Relaxed structures: Al3As2Sb

A uniaxial stress strained Al3As2Sb along [1-100]. Positive strain is tensile. Indices refer to the conventional cell of the ordered crystal (P3m1). The atoms and the rest of the lattice relaxed, so that the only stress is the imposed one.

Al3As2Sb (P3m1), relaxed in PBEsol (VASP):
{"group": "P3m1", "cell": {"a": 4.119, "c": 20.38}, "sites": [["Al", "1b", "1/3", "2/3", 0.0004], ["Al", "1b", "1/3", "2/3", 0.3192], ["Al", "1b", "1/3", "2/3", 0.6817], ["Al", "1c", "2/3", "1/3", 0.16], ["Al", "1c", "2/3", "1/3", 0.5006], ["Al", "1c", "2/3", "1/3", 0.8408], ["As", "1b", "1/3", "2/3", 0.1218], ["As", "1b", "1/3", "2/3", 0.8029], ["As", "1c", "2/3", "1/3", 0.2814], ["As", "1c", "2/3", "1/3", 0.9622], ["Sb", "1b", "1/3", "2/3", 0.45], ["Sb", "1c", "2/3", "1/3", 0.6309]]}

Al3As2Sb (P3m1), -1.5% uniaxial strain along [1-100], relaxed in PBEsol (VASP):
{"group": "Cm", "cell": {"a": 7.028, "b": 4.141, "c": 20.427, "beta": 90.0}, "sites": [["Al", "2a", 0.1659, 0.5, 0.841], ["Al", "2a", 0.1659, 0.5, 0.5008], ["Al", "2a", 0.166, 0.5, 0.1601], ["Al", "2a", 0.3335, 0, 0.682], ["Al", "2a", 0.3342, 0, 0.0006], ["Al", "2a", 0.3345, 0, 0.3194], ["As", "2a", 0.1698, 0.5, 0.9621], ["As", "2a", 0.17, 0.5, 0.2812], ["As", "2a", 0.3304, 0, 0.8028], ["As", "2a", 0.3304, 0, 0.1216], ["Sb", "2a", 0.1697, 0.5, 0.6307], ["Sb", "2a", 0.3297, 0, 0.4497]]}

Al3As2Sb (P3m1), -0.75% uniaxial strain along [1-100], relaxed in PBEsol (VASP):
{"group": "Cm", "cell": {"a": 7.081, "b": 4.13, "c": 20.404, "beta": 90.0}, "sites": [["Al", "2a", 0.1663, 0.5, 0.5007], ["Al", "2a", 0.1663, 0.5, 0.8409], ["Al", "2a", 0.1663, 0.5, 0.16], ["Al", "2a", 0.3334, 0, 0.6819], ["Al", "2a", 0.3338, 0, 0.0005], ["Al", "2a", 0.3339, 0, 0.3193], ["As", "2a", 0.1682, 0.5, 0.9622], ["As", "2a", 0.1683, 0.5, 0.2813], ["As", "2a", 0.3319, 0, 0.8028], ["As", "2a", 0.3319, 0, 0.1217], ["Sb", "2a", 0.1682, 0.5, 0.6308], ["Sb", "2a", 0.3315, 0, 0.4498]]}

Al3As2Sb (P3m1), +0.75% uniaxial strain along [1-100], relaxed in PBEsol (VASP):
{"group": "Cm", "cell": {"a": 7.188, "b": 4.109, "c": 20.355, "beta": 90.0}, "sites": [["Al", "2a", 0.1667, 0.5, 0.6816], ["Al", "2a", 0.1671, 0.5, 0.0003], ["Al", "2a", 0.1672, 0.5, 0.3191], ["Al", "2a", 0.333, 0, 0.8407], ["Al", "2a", 0.333, 0, 0.1599], ["Al", "2a", 0.333, 0, 0.5005], ["As", "2a", 0.1653, 0.5, 0.1219], ["As", "2a", 0.1653, 0.5, 0.8029], ["As", "2a", 0.3348, 0, 0.9623], ["As", "2a", 0.3349, 0, 0.2815], ["Sb", "2a", 0.165, 0.5, 0.4501], ["Sb", "2a", 0.3347, 0, 0.631]]}

Al3As2Sb (P3m1), +1.5% uniaxial strain along [1-100], relaxed in PBEsol (VASP):
{"group": "Cm", "cell": {"a": 7.242, "b": 4.099, "c": 20.328, "beta": 90.0}, "sites": [["Al", "2a", 0.1668, 0.5, 0.6815], ["Al", "2a", 0.1675, 0.5, 0.0003], ["Al", "2a", 0.1677, 0.5, 0.3191], ["Al", "2a", 0.3326, 0, 0.1598], ["Al", "2a", 0.3326, 0, 0.8406], ["Al", "2a", 0.3328, 0, 0.5004], ["As", "2a", 0.164, 0.5, 0.122], ["As", "2a", 0.164, 0.5, 0.803], ["As", "2a", 0.3361, 0, 0.9624], ["As", "2a", 0.3363, 0, 0.2816], ["Sb", "2a", 0.1635, 0.5, 0.4503], ["Sb", "2a", 0.3361, 0, 0.6311]]}

Al3As2Sb (P3m1), +1.5% uniaxial strain along [1-100], other dimensions held, relaxed in PBEsol (VASP):
{"group": "Cm", "cell": {"a": 7.242, "b": 4.119, "c": 20.38, "beta": 90.0}, "sites": [["Al", "2a", 0.1667, 0.5, 0.3186], ["Al", "2a", 0.1673, 0.5, 0.9997], ["Al", "2a", 0.1674, 0.5, 0.6809], ["Al", "2a", 0.3328, 0, 0.8401], ["Al", "2a", 0.3328, 0, 0.1594], ["Al", "2a", 0.333, 0, 0.4996], ["As", "2a", 0.1647, 0.5, 0.878], ["As", "2a", 0.1647, 0.5, 0.1971], ["As", "2a", 0.3354, 0, 0.0377], ["As", "2a", 0.3355, 0, 0.7184], ["Sb", "2a", 0.1643, 0.5, 0.5497], ["Sb", "2a", 0.3354, 0, 0.3689]]}
